Relaxed structures: AlSb

In AlSb, one Al atom in 27 was replaced by Se, Ag or Au. All runs used one cell of 54 atoms, in which the atoms and the lattice relaxed.

Se substituting for Al in AlSb (F-43m), 1 in 27, relaxed in r2SCAN:
{"group": "F-43m", "cell": {"a": 18.575}, "sites": [["Al", "16e", 0.1666, 0.1666, 0.3334], ["Al", "16e", 0.1667, 0.1667, 0.6667], ["Al", "24f", 0, 0, 0.3334], ["Al", "48h", 0.0007, 0.1676, 0.8324], ["Sb", "4d", 0.25, 0.25, 0.75], ["Sb", "16e", 0.0833, 0.0833, 0.4167], ["Sb", "16e", 0.0886, 0.0886, 0.0886], ["Sb", "24g", 0.0836, 0.25, 0.25], ["Sb", "48h", 0.0834, 0.0834, 0.7498], ["Se", "4a", 0, 0, 0]]}

Se substituting for Al in AlSb (F-43m), 1 in 27, relaxed in PBEsol:
{"group": "F-43m", "cell": {"a": 18.508}, "sites": [["Al", "16e", 0.1665, 0.1665, 0.3335], ["Al", "16e", 0.1667, 0.1667, 0.6667], ["Al", "24f", 0, 0, 0.3334], ["Al", "48h", 0.0009, 0.1676, 0.8324], ["Sb", "4d", 0.25, 0.25, 0.75], ["Sb", "16e", 0.0833, 0.0833, 0.4167], ["Sb", "16e", 0.0882, 0.0882, 0.0882], ["Sb", "24g", 0.0837, 0.25, 0.25], ["Sb", "48h", 0.0834, 0.0834, 0.7497], ["Se", "4a", 0, 0, 0]]}

Ag substituting for Al in AlSb (F-43m), 1 in 27, spin-polarized, relaxed in r2SCAN:
{"group": "F-43m", "cell": {"a": 18.543}, "sites": [["Ag", "4a", 0, 0, 0], ["Al", "16e", 0.1666, 0.1666, 0.3334], ["Al", "16e", 0.1666, 0.1666, 0.6666], ["Al", "24f", 0, 0, 0.3331], ["Al", "48h", 0.0002, 0.1664, 0.1664], ["Sb", "4d", 0.25, 0.25, 0.75], ["Sb", "16e", 0.0833, 0.0833, 0.4167], ["Sb", "16e", 0.0847, 0.0847, 0.0847], ["Sb", "24g", 0.0835, 0.25, 0.25], ["Sb", "48h", 0.0833, 0.0833, 0.7501]]}

Ag substituting for Al in AlSb (F-43m), 1 in 27, spin-polarized, relaxed in PBEsol:
{"group": "F-43m", "cell": {"a": 18.476}, "sites": [["Ag", "4a", 0, 0, 0], ["Al", "16e", 0.1666, 0.1666, 0.3334], ["Al", "16e", 0.1666, 0.1666, 0.6666], ["Al", "24f", 0, 0, 0.3331], ["Al", "48h", 0.0004, 0.1663, 0.1663], ["Sb", "4d", 0.25, 0.25, 0.75], ["Sb", "16e", 0.0832, 0.0832, 0.4168], ["Sb", "16e", 0.0838, 0.0838, 0.0838], ["Sb", "24g", 0.0834, 0.25, 0.25], ["Sb", "48h", 0.0833, 0.0833, 0.7502]]}

Au substituting for Al in AlSb (F-43m), 1 in 27, spin-polarized, relaxed in r2SCAN:
{"group": "F-43m", "cell": {"a": 18.535}, "sites": [["Al", "16e", 0.1666, 0.1666, 0.3334], ["Al", "16e", 0.1666, 0.1666, 0.6666], ["Al", "24f", 0, 0, 0.3332], ["Al", "48h", 0.0001, 0.1664, 0.1664], ["Au", "4a", 0, 0, 0], ["Sb", "4d", 0.25, 0.25, 0.75], ["Sb", "16e", 0.0833, 0.0833, 0.4167], ["Sb", "16e", 0.0838, 0.0838, 0.0838], ["Sb", "24g", 0.0834, 0.25, 0.25], ["Sb", "48h", 0.0833, 0.0833, 0.7501]]}

Au substituting for Al in AlSb (F-43m), 1 in 27, spin-polarized, relaxed in PBEsol:
{"group": "F-43m", "cell": {"a": 18.471}, "sites": [["Al", "16e", 0.1666, 0.1666, 0.3334], ["Al", "16e", 0.1666, 0.1666, 0.6666], ["Al", "24f", 0, 0, 0.3332], ["Al", "48h", 0.0003, 0.1663, 0.1663], ["Au", "4a", 0, 0, 0], ["Sb", "4d", 0.25, 0.25, 0.75], ["Sb", "16e", 0.0833, 0.0833, 0.4167], ["Sb", "16e", 0.0833, 0.0833, 0.0833], ["Sb", "24g", 0.0834, 0.25, 0.25], ["Sb", "48h", 0.0833, 0.0833, 0.7502]]}
